Relaxed structures: Mn2Ni4Zn3

Films of Mn2Ni4Zn3 were cut with (100) or (110) faces. Each has the bulk's composition, and bare surfaces. Indices refer to the conventional cell of the ordered crystal (C2/m). The in-plane lattice was held at the bulk's, and all atoms relaxed.

The (100) surface of Mn2Ni4Zn3 (C2/m), 11.2 Å film, spin-polarized, relaxed in PBEsol:
27
Lattice="3.6805 0 0 0 7.5696 0 0 0 23.0265" pbc="T T F"
Zn 0 2.763 6.498
Mn 0 5.366 6.531
Ni 0 0.319 6.763
Ni 1.84 4.166 7.622
Ni 1.84 1.637 7.763
Zn 1.84 6.682 7.763
Zn 0 3.056 8.961
Ni 0 5.54 9.002
Mn 0 0.442 9.087
Mn 1.84 4.412 10.205
Zn 1.84 1.812 10.286
Ni 1.84 6.892 10.312
Ni 0 3.25 11.448
Zn 0 5.752 11.513
Ni 0 0.684 11.578
Zn 1.84 2.121 12.741
Ni 1.84 4.611 12.715
Mn 1.84 7.091 12.821
Mn 0 3.492 13.94
Ni 0 5.963 14.025
Zn 0 0.878 14.065
Ni 1.84 2.297 15.264
Zn 1.84 4.821 15.264
Ni 1.84 7.337 15.405
Ni 0 3.614 16.264
Zn 0 1.171 16.528
Mn 0 6.137 16.496

The (110) surface of Mn2Ni4Zn3 (C2/m), 9.9 Å film, spin-polarized, relaxed in PBEsol:
27
Lattice="7.5696 0.0001 0 -0.909 4.1754 0 0 0 21.8322" pbc="T T F"
Zn 3.925 0.203 6.517
Mn 1.245 0.475 6.553
Ni 6.354 0.199 6.708
Zn 6.726 2.481 7.447
Ni 4.184 2.484 7.595
Ni 1.632 2.656 7.607
Ni 0.222 0.614 8.724
Mn 5.299 0.635 8.724
Zn 2.698 0.693 8.733
Mn 0.428 2.868 9.795
Zn 3.056 2.868 9.807
Ni 5.542 2.859 9.792
Ni 1.583 0.944 10.913
Ni 4.169 0.919 10.919
Zn 6.661 0.931 10.916
Zn 1.786 3.17 12.026
Mn 4.414 3.17 12.037
Ni 6.87 3.179 12.04
Mn 0.453 1.228 13.109
Zn 3.054 1.169 13.099
Ni 5.529 1.249 13.109
Ni 3.211 3.383 14.225
Ni 0.658 3.554 14.237
Zn 5.686 3.557 14.386
Ni 6.967 1.664 15.124
Mn 4.506 1.388 15.28
Zn 1.826 1.66 15.315
